Relaxed structures: Sn3Se4S2

A uniaxial stress strained a sheet of Sn3Se4S2 in its plane, at right angles to a shortest lattice vector. Positive strain is tensile. The atoms and the rest of the lattice relaxed, so that the only stress is the imposed one.

A sheet of Sn3Se4S2, relaxed in r2SCAN (VASP):
9
Lattice="0 6.5466 0 -5.6692 -3.2733 0 0 0 16.2205" pbc="T T F"
Se -5.662 -1.087 6.52
Se -3.787 2.187 6.52
S -1.89 5.448 6.679
Sn -3.739 0 8.11
Sn -0.04 0 8.11
Sn -1.89 3.273 8.11
S -1.89 1.098 9.541
Se -3.787 -2.187 9.7
Se -5.662 1.087 9.7

A sheet of Sn3Se4S2, relaxed in PBE (VASP):
9
Lattice="0 6.5941 0 -5.7106 -3.297 0 0 0 16.2205" pbc="T T F"
Se -5.703 -1.094 6.5
Se -3.815 2.203 6.5
S -1.904 5.488 6.663
Sn -3.765 0 8.11
Sn -0.042 0 8.11
Sn -1.904 3.297 8.11
S -1.904 1.106 9.558
Se -3.815 -2.203 9.721
Se -5.703 1.094 9.721

A sheet of Sn3Se4S2, -2% uniaxial strain in its plane, at right angles to a shortest lattice vector, relaxed in r2SCAN (VASP):
9
Lattice="0 6.5781 0 -5.5563 -3.2891 0 0 0 16.2205" pbc="T T F"
Se -5.548 -1.095 6.51
Se -3.713 2.194 6.51
S -1.852 5.472 6.672
Sn -3.668 0 8.11
Sn -0.036 0 8.11
Sn -1.852 3.289 8.11
S -1.852 1.106 9.549
Se -3.713 -2.194 9.711
Se -5.548 1.095 9.711

A sheet of Sn3Se4S2, -2% uniaxial strain in its plane, at right angles to a shortest lattice vector, relaxed in PBEsol (GPAW):
9
Lattice="0 6.516 0 -5.5041 -3.258 0 0 0 16.2205" pbc="T T F"
Se -5.495 -1.088 6.498
Se -3.678 2.17 6.498
S -1.835 5.416 6.658
Sn -3.635 0 8.11
Sn -0.034 0 8.11
Sn -1.835 3.258 8.11
S -1.835 1.1 9.562
Se -3.678 -2.17 9.723
Se -5.495 1.088 9.723

A sheet of Sn3Se4S2, -2% uniaxial strain in its plane, at right angles to a shortest lattice vector, relaxed in PBE (VASP):
9
Lattice="0 6.6256 0 -5.5964 -3.3128 0 0 0 16.2205" pbc="T T F"
Se -5.588 -1.104 6.489
Se -3.74 2.209 6.489
S -1.865 5.511 6.655
Sn -3.693 0 8.11
Sn -0.038 0 8.11
Sn -1.865 3.313 8.11
S -1.865 1.115 9.566
Se -3.74 -2.209 9.732
Se -5.588 1.104 9.732

A sheet of Sn3Se4S2, -1% uniaxial strain in its plane, at right angles to a shortest lattice vector, relaxed in r2SCAN (VASP):
9
Lattice="0 6.5626 0 -5.613 -3.2813 0 0 0 16.2205" pbc="T T F"
Se -5.605 -1.09 6.515
Se -3.75 2.191 6.515
S -1.871 5.461 6.676
Sn -3.704 0 8.11
Sn -0.038 0 8.11
Sn -1.871 3.281 8.11
S -1.871 1.102 9.545
Se -3.75 -2.191 9.706
Se -5.605 1.09 9.706

A sheet of Sn3Se4S2, -1% uniaxial strain in its plane, at right angles to a shortest lattice vector, relaxed in PBEsol (GPAW):
9
Lattice="0 6.5008 0 -5.5603 -3.2504 0 0 0 16.2205" pbc="T T F"
Se -5.552 -1.082 6.503
Se -3.715 2.169 6.503
S -1.853 5.407 6.662
Sn -3.671 0 8.11
Sn -0.036 0 8.11
Sn -1.853 3.25 8.11
S -1.853 1.094 9.559
Se -3.715 -2.169 9.718
Se -5.552 1.082 9.718

A sheet of Sn3Se4S2, -1% uniaxial strain in its plane, at right angles to a shortest lattice vector, relaxed in PBE (VASP):
9
Lattice="0 6.6101 0 -5.6535 -3.305 0 0 0 16.2205" pbc="T T F"
Se -5.645 -1.099 6.494
Se -3.777 2.206 6.494
S -1.884 5.5 6.659
Sn -3.729 0 8.11
Sn -0.04 0 8.11
Sn -1.884 3.305 8.11
S -1.884 1.11 9.562
Se -3.777 -2.206 9.726
Se -5.645 1.099 9.726

A sheet of Sn3Se4S2, +1% uniaxial strain in its plane, at right angles to a shortest lattice vector, relaxed in r2SCAN (VASP):
9
Lattice="0 6.53 0 -5.7264 -3.265 0 0 0 16.2205" pbc="T T F"
Se -5.72 -1.083 6.525
Se -3.824 2.182 6.525
S -1.909 5.435 6.683
Sn -3.775 0 8.11
Sn -0.043 0 8.11
Sn -1.909 3.265 8.11
S -1.909 1.095 9.537
Se -5.72 1.083 9.695
Se -3.824 4.348 9.695

A sheet of Sn3Se4S2, +1% uniaxial strain in its plane, at right angles to a shortest lattice vector, relaxed in PBEsol (GPAW):
9
Lattice="0 6.4693 0 -5.6726 -3.2346 0 0 0 16.2205" pbc="T T F"
Se -5.665 -1.071 6.514
Se -3.789 2.164 6.514
S -1.891 5.385 6.67
Sn -3.741 0 8.11
Sn -0.041 0 8.11
Sn -1.891 3.235 8.11
S -1.891 1.085 9.551
Se -5.665 1.071 9.707
Se -3.789 4.305 9.707

A sheet of Sn3Se4S2, +1% uniaxial strain in its plane, at right angles to a shortest lattice vector, relaxed in PBE (VASP):
9
Lattice="0 6.5777 0 -5.7677 -3.2888 0 0 0 16.2205" pbc="T T F"
Se -5.761 -1.09 6.505
Se -3.852 2.198 6.505
S -1.923 5.475 6.666
Sn -3.801 0 8.11
Sn -0.045 0 8.11
Sn -1.923 3.289 8.11
S -1.923 1.103 9.554
Se -5.761 1.09 9.716
Se -3.852 4.379 9.716

A sheet of Sn3Se4S2, +2% uniaxial strain in its plane, at right angles to a shortest lattice vector, relaxed in r2SCAN (VASP):
9
Lattice="0 6.5134 0 -5.7831 -3.2567 0 0 0 16.2205" pbc="T T F"
Se -5.778 -1.08 6.53
Se -3.861 2.176 6.53
S -1.928 5.421 6.687
Sn -3.811 0 8.11
Sn -0.045 0 8.11
Sn -1.928 3.257 8.11
S -1.928 1.093 9.533
Se -5.778 1.08 9.69
Se -3.861 4.337 9.69

A sheet of Sn3Se4S2, +2% uniaxial strain in its plane, at right angles to a shortest lattice vector, relaxed in PBEsol (GPAW):
9
Lattice="0 6.453 0 -5.7288 -3.2265 0 0 0 16.2205" pbc="T T F"
Se -5.722 -1.066 6.519
Se -3.826 2.16 6.519
S -1.91 5.373 6.674
Sn -3.777 0 8.11
Sn -0.043 0 8.11
Sn -1.91 3.227 8.11
S -1.91 1.08 9.547
Se -5.722 1.066 9.702
Se -3.826 4.293 9.702

A sheet of Sn3Se4S2, +2% uniaxial strain in its plane, at right angles to a shortest lattice vector, relaxed in PBE (VASP):
9
Lattice="0 6.561 0 -5.8248 -3.2805 0 0 0 16.2205" pbc="T T F"
Se -5.819 -1.087 6.51
Se -3.889 2.193 6.51
S -1.942 5.461 6.67
Sn -3.836 0 8.11
Sn -0.047 0 8.11
Sn -1.942 3.281 8.11
S -1.942 1.1 9.55
Se -5.819 1.087 9.711
Se -3.889 4.368 9.711

A sheet of Sn3Se4S2, +2% uniaxial strain in its plane, at right angles to a shortest lattice vector, other dimensions held, relaxed in r2SCAN (VASP):
9
Lattice="0 6.547 0 -5.7831 -3.2735 0 0 0 16.2205" pbc="T T F"
Se -5.777 -1.087 6.533
Se -3.861 2.187 6.533
S -1.928 5.448 6.691
Sn -3.811 0 8.11
Sn -0.045 0 8.11
Sn -1.928 3.273 8.11
S -1.928 1.099 9.53
Se -5.777 1.087 9.687
Se -3.861 4.36 9.687

A sheet of Sn3Se4S2, +2% uniaxial strain in its plane, at right angles to a shortest lattice vector, other dimensions held, relaxed in PBEsol (GPAW):
9
Lattice="0 6.4852 0 -5.7288 -3.2426 0 0 0 16.2205" pbc="T T F"
Se -5.722 -1.073 6.522
Se -3.826 2.17 6.522
S -1.91 5.398 6.677
Sn -3.776 0 8.11
Sn -0.043 0 8.11
Sn -1.91 3.243 8.11
S -1.91 1.087 9.543
Se -5.722 1.073 9.699
Se -3.826 4.315 9.699

A sheet of Sn3Se4S2, +2% uniaxial strain in its plane, at right angles to a shortest lattice vector, other dimensions held, relaxed in PBE (VASP):
9
Lattice="0 6.594 0 -5.8248 -3.297 0 0 0 16.2205" pbc="T T F"
Se -5.819 -1.094 6.513
Se -3.889 2.203 6.513
S -1.942 5.488 6.674
Sn -3.836 0 8.11
Sn -0.047 0 8.11
Sn -1.942 3.297 8.11
S -1.942 1.106 9.547
Se -5.819 1.094 9.708
Se -3.889 4.391 9.708
